Relaxed structures: In2Si2O7

Biaxial strain was applied to In2Si2O7 in the (010) plane. Positive strain is tensile. The atoms and the rest of the lattice relaxed, so that the only stress is the imposed one.

In2Si2O7 (C2/m), -1.5% biaxial strain in the (010) plane, relaxed in HSE06 (VASP):
{"group": "C2/m", "cell": {"a": 6.538, "b": 8.793, "c": 4.647, "beta": 102.9}, "sites": [["In", "4g", 0, 0.3094, 0], ["O", "2c", 0, 0, 0.5], ["O", "4i", 0.1074, 0.5, 0.2834], ["O", "8j", 0.233, 0.1543, 0.2149], ["Si", "4i", 0.221, 0, 0.4054]]}

In2Si2O7 (C2/m), -1.5% biaxial strain in the (010) plane, relaxed in PBEsol (VASP):
{"group": "C2/m", "cell": {"a": 6.534, "b": 8.81, "c": 4.66, "beta": 102.62}, "sites": [["In", "4g", 0, 0.3087, 0], ["O", "2c", 0, 0, 0.5], ["O", "4i", 0.1047, 0.5, 0.2818], ["O", "8j", 0.2347, 0.1559, 0.2164], ["Si", "4i", 0.2232, 0, 0.4061]]}

In2Si2O7 (C2/m), -1.5% biaxial strain in the (010) plane, relaxed in r2SCAN (VASP):
{"group": "C2/m", "cell": {"a": 6.557, "b": 8.79, "c": 4.645, "beta": 102.8}, "sites": [["In", "4g", 0, 0.3088, 0], ["O", "2c", 0, 0, 0.5], ["O", "4i", 0.1077, 0.5, 0.2825], ["O", "8j", 0.2339, 0.1547, 0.2165], ["Si", "4i", 0.2211, 0, 0.4066]]}

In2Si2O7 (C2/m), -3% biaxial strain in the (010) plane, relaxed in HSE06 (VASP):
{"group": "C2/m", "cell": {"a": 6.439, "b": 8.942, "c": 4.576, "beta": 102.9}, "sites": [["In", "4g", 0, 0.3103, 0], ["O", "2c", 0, 0, 0.5], ["O", "4i", 0.1044, 0.5, 0.2826], ["O", "8j", 0.2319, 0.1535, 0.213], ["Si", "4i", 0.2224, 0, 0.4017]]}

In2Si2O7 (C2/m), -3% biaxial strain in the (010) plane, relaxed in PBEsol (VASP):
{"group": "C2/m", "cell": {"a": 6.435, "b": 8.97, "c": 4.589, "beta": 102.62}, "sites": [["In", "4g", 0, 0.3096, 0], ["O", "2c", 0, 0, 0.5], ["O", "4i", 0.1015, 0.5, 0.281], ["O", "8j", 0.2333, 0.1549, 0.2144], ["Si", "4i", 0.2247, 0, 0.4022]]}

In2Si2O7 (C2/m), -3% biaxial strain in the (010) plane, relaxed in r2SCAN (VASP):
{"group": "C2/m", "cell": {"a": 6.457, "b": 8.942, "c": 4.574, "beta": 102.8}, "sites": [["In", "4g", 0, 0.3097, 0], ["O", "2c", 0, 0, 0.5], ["O", "4i", 0.1048, 0.5, 0.2818], ["O", "8j", 0.2326, 0.1538, 0.2145], ["Si", "4i", 0.2225, 0, 0.4028]]}

In2Si2O7 (C2/m), -4.5% biaxial strain in the (010) plane, relaxed in HSE06 (VASP):
{"group": "C2/m", "cell": {"a": 6.339, "b": 9.097, "c": 4.505, "beta": 102.9}, "sites": [["In", "4g", 0, 0.3109, 0], ["O", "2c", 0, 0, 0.5], ["O", "4i", 0.1011, 0.5, 0.2814], ["O", "8j", 0.2306, 0.1528, 0.2115], ["Si", "4i", 0.2241, 0, 0.3979]]}

In2Si2O7 (C2/m), -4.5% biaxial strain in the (010) plane, relaxed in PBEsol (VASP):
{"group": "C2/m", "cell": {"a": 6.335, "b": 9.136, "c": 4.518, "beta": 102.62}, "sites": [["In", "4g", 0, 0.3102, 0], ["O", "2c", 0, 0, 0.5], ["O", "4i", 0.0979, 0.5, 0.2798], ["O", "8j", 0.2316, 0.1542, 0.213], ["Si", "4i", 0.2266, 0, 0.3982]]}

In2Si2O7 (C2/m), -4.5% biaxial strain in the (010) plane, relaxed in r2SCAN (VASP):
{"group": "C2/m", "cell": {"a": 6.358, "b": 9.101, "c": 4.504, "beta": 102.8}, "sites": [["In", "4g", 0, 0.3104, 0], ["O", "2c", 0, 0, 0.5], ["O", "4i", 0.1016, 0.5, 0.2807], ["O", "8j", 0.2311, 0.153, 0.2127], ["Si", "4i", 0.224, 0, 0.399]]}

In2Si2O7 (C2/m), -4.5% biaxial strain in the (010) plane, other dimensions held, relaxed in HSE06 (VASP):
{"group": "C2/m", "cell": {"a": 6.339, "b": 8.652, "c": 4.505, "beta": 102.9}, "sites": [["In", "4g", 0, 0.3066, 0], ["O", "2c", 0, 0, 0.5], ["O", "4i", 0.1017, 0.5, 0.2775], ["O", "8j", 0.2366, 0.1574, 0.2207], ["Si", "4i", 0.2259, 0, 0.4061]]}

In2Si2O7 (C2/m), -4.5% biaxial strain in the (010) plane, other dimensions held, relaxed in PBEsol (VASP):
{"group": "C2/m", "cell": {"a": 6.335, "b": 8.659, "c": 4.518, "beta": 102.62}, "sites": [["In", "4g", 0, 0.3054, 0], ["O", "2c", 0, 0, 0.5], ["O", "4i", 0.0988, 0.5, 0.2754], ["O", "8j", 0.2387, 0.1595, 0.2239], ["Si", "4i", 0.2285, 0, 0.4072]]}

In2Si2O7 (C2/m), -4.5% biaxial strain in the (010) plane, other dimensions held, relaxed in r2SCAN (VASP):
{"group": "C2/m", "cell": {"a": 6.358, "b": 8.647, "c": 4.504, "beta": 102.8}, "sites": [["In", "4g", 0, 0.3059, 0], ["O", "2c", 0, 0, 0.5], ["O", "4i", 0.1023, 0.5, 0.2764], ["O", "8j", 0.2377, 0.1578, 0.2226], ["Si", "4i", 0.226, 0, 0.4075]]}
